Crystal record: CdNi4Ga3 (R-3m)

This crystal was built from MgNi4Ga3 (R-3m) by replacing Mg by Cd.

How was it computed?
VASP relaxed the cell in r2SCAN, with PBE PAW potentials (Ni, Ga_d, Cd), a 450 eV cutoff, Gaussian smearing of 0.1 eV. A copy was also relaxed with PBEsol (VASP) and the machine-learned potential MACE-MPA-0.

Computing times, on virtual CPUs of a shared AMD EPYC server
Method | k-points | One run
r2SCAN (VASP) | 10×10×10 | 3.5 min on 8 CPUs
PBEsol (VASP) | 10×10×10 | 1.9 min on 4 CPUs
r2SCAN-L (VASP) | 10×10×10 | 2 min on 8 CPUs
MACE-MPA-0 | n/a | under 1 s on 1 CPU
One run is the wall time to compute the 8-atom cell from scratch, at fixed geometry with those k-points, plus any analysis of its bands, orbitals and charges, which differs between methods.

A machine-learned potential finds that this structure, once disturbed, distorts and gains at least 11 meV per atom. The properties listed below are for a state with no moment on Ni. The density of states is a broadened average over interpolated bands, and can be 20% or more from the value at the Fermi level itself.

Where are the atoms?
The crystal is trigonal (R-3m). Its primitive cell in extended XYZ format, in Å:
8
Lattice="2.0544 3.5583 0 -2.0544 3.5583 0 0 -2.3722 6.9742" pbc="T T T"
Cd 0 0 0
Ni 0 0 2.719
Ni 0 4.744 4.255
Ni 0 2.372 1.143
Ni 0 2.372 5.831
Ga 0 2.372 3.487
Ga 0 0 5.246
Ga 0 4.744 1.728

What does the calculation predict?
Property | r2SCAN | PBEsol | MACE-MPA-0
Formation energy (eV/atom) | −0.259 | −0.304 | −0.262
Volume per atom (Å³) | 12.75 | 12.60 | 13.22
Bulk modulus (GPa) | n/a | n/a | 130
Density of states at E_F (states/eV per atom) | 0.41 | 0.43 | n/a

It has no band gap in r2SCAN, and the states at the Fermi level are mainly Ni d.

What is known of its stability?
At 0 K, MACE-MPA-0 finds it unstable, with imaginary vibration in a supercell of 32 atoms (down to 26i cm⁻¹).